Relaxed structures: Ca2AuCu

In Ca2AuCu, every Ca atom was replaced by Sr, Y or Ba. Each began in the structure of Ca2AuCu, and the atoms and the lattice relaxed within its symmetry.

Ca2AuCu (Amm2), relaxed in PBEsol (our DFT code):
{"group": "Amm2", "cell": {"a": 4.365, "b": 4.053, "c": 10.734}, "sites": [["Au", "2b", 0.5, 0, 0.5736], ["Ca", "2a", 0, 0, 0.9994], ["Ca", "2b", 0.5, 0, 0.2839], ["Cu", "2a", 0, 0, 0.7076]]}

Ca2AuCu (Amm2), relaxed in LDA (VASP):
{"group": "Amm2", "cell": {"a": 4.308, "b": 3.989, "c": 10.56}, "sites": [["Au", "2b", 0.5, 0, 0.5728], ["Ca", "2a", 0, 0, 0.9992], ["Ca", "2b", 0.5, 0, 0.2838], ["Cu", "2a", 0, 0, 0.7087]]}

Sr2AuCu (Amm2), relaxed in PBEsol (our DFT code):
{"group": "Amm2", "cell": {"a": 4.492, "b": 4.35, "c": 11.359}, "sites": [["Au", "2b", 0.5, 0, 0.5784], ["Cu", "2a", 0, 0, 0.7019], ["Sr", "2a", 0, 0, 0.0013], ["Sr", "2b", 0.5, 0, 0.2829]]}

Sr2AuCu (Amm2), relaxed in LDA (VASP):
{"group": "Amm2", "cell": {"a": 4.431, "b": 4.298, "c": 11.173}, "sites": [["Au", "2b", 0.5, 0, 0.5778], ["Cu", "2a", 0, 0, 0.7027], ["Sr", "2a", 0, 0, 0.0007], ["Sr", "2b", 0.5, 0, 0.2833]]}

Y2AuCu (Amm2), relaxed in PBEsol (our DFT code):
{"group": "Amm2", "cell": {"a": 4.505, "b": 3.705, "c": 10.568}, "sites": [["Au", "2b", 0.5, 0, 0.5639], ["Cu", "2a", 0, 0, 0.7192], ["Y", "2a", 0, 0, 0.0005], ["Y", "2b", 0.5, 0, 0.2808]]}

Y2AuCu (Amm2), relaxed in LDA (VASP):
{"group": "Amm2", "cell": {"a": 4.458, "b": 3.668, "c": 10.458}, "sites": [["Au", "2b", 0.5, 0, 0.5637], ["Cu", "2a", 0, 0, 0.7196], ["Y", "2a", 0, 0, 0.0005], ["Y", "2b", 0.5, 0, 0.2807]]}

Ba2AuCu (Amm2), relaxed in LDA (VASP):
{"group": "Amm2", "cell": {"a": 4.521, "b": 4.458, "c": 11.884}, "sites": [["Au", "2b", 0.5, 0, 0.5807], ["Ba", "2a", 0, 0, 0.0027], ["Ba", "2b", 0.5, 0, 0.2818], ["Cu", "2a", 0, 0, 0.6993]]}

Ba2AuCu (Amm2), held on the lattice of Ca2AuCu, relaxed in r2SCAN (our DFT code):
{"group": "Amm2", "cell": {"a": 4.398, "b": 4.117, "c": 10.812}, "sites": [["Au", "2b", 0.5, 0, 0.5793], ["Ba", "2a", 0, 0, 0.9883], ["Ba", "2b", 0.5, 0, 0.292], ["Cu", "2a", 0, 0, 0.7048]]}

Ba2AuCu (Amm2), held on the lattice of Ca2AuCu, relaxed in PBEsol (our DFT code):
{"group": "Amm2", "cell": {"a": 4.365, "b": 4.053, "c": 10.734}, "sites": [["Au", "2b", 0.5, 0, 0.5808], ["Ba", "2a", 0, 0, 0.9856], ["Ba", "2b", 0.5, 0, 0.2943], ["Cu", "2a", 0, 0, 0.7038]]}

Ba2AuCu (Amm2), held on the lattice of Ca2AuCu, relaxed in LDA (VASP):
{"group": "Amm2", "cell": {"a": 4.308, "b": 3.988, "c": 10.56}, "sites": [["Au", "2b", 0.5, 0, 0.5828], ["Ba", "2a", 0, 0, 0.9817], ["Ba", "2b", 0.5, 0, 0.2972], ["Cu", "2a", 0, 0, 0.7028]]}
